Relaxed structures: MgGa2O4

In MgGa2O4, one Mg atom in 4 was replaced by In or Bi. All runs used one cell of 28 atoms, in which the atoms and the lattice relaxed.

MgGa2O4 (Fd-3m), relaxed in LDA (Quantum ESPRESSO):
{"group": "Fd-3m", "origin": 2, "cell": {"a": 8.26}, "sites": [["Ga", "16c", 0, 0, 0], ["Mg", "8b", 0.125, 0.125, 0.625], ["O", "32e", 0.0113, 0.0113, 0.2387]]}

In substituting for Mg in MgGa2O4 (Fd-3m), 1 in 4, relaxed in LDA (Quantum ESPRESSO):
{"group": "P-4m2", "cell": {"a": 5.912, "c": 8.367}, "sites": [["Ga", "4j", 0, 0.2525, 0.3805], ["Ga", "4k", 0.2557, 0.5, 0.1292], ["In", "1a", 0, 0, 0], ["Mg", "1c", 0.5, 0.5, 0.5], ["Mg", "2g", 0, 0.5, 0.7496], ["O", "4j", 0, 0.2257, 0.6143], ["O", "4j", 0, 0.2842, 0.1449], ["O", "4k", 0.2278, 0.5, 0.3669], ["O", "4k", 0.2725, 0.5, 0.8874]]}

Bi substituting for Mg in MgGa2O4 (Fd-3m), 1 in 4, relaxed in LDA (Quantum ESPRESSO):
{"group": "P-4m2", "cell": {"a": 5.95, "c": 8.492}, "sites": [["Bi", "1a", 0, 0, 0], ["Ga", "4j", 0, 0.2551, 0.3851], ["Ga", "4k", 0.2589, 0.5, 0.134], ["Mg", "1c", 0.5, 0.5, 0.5], ["Mg", "2g", 0, 0.5, 0.7477], ["O", "4j", 0, 0.2245, 0.6146], ["O", "4j", 0, 0.2939, 0.1562], ["O", "4k", 0.2295, 0.5, 0.3701], ["O", "4k", 0.2708, 0.5, 0.8886]]}
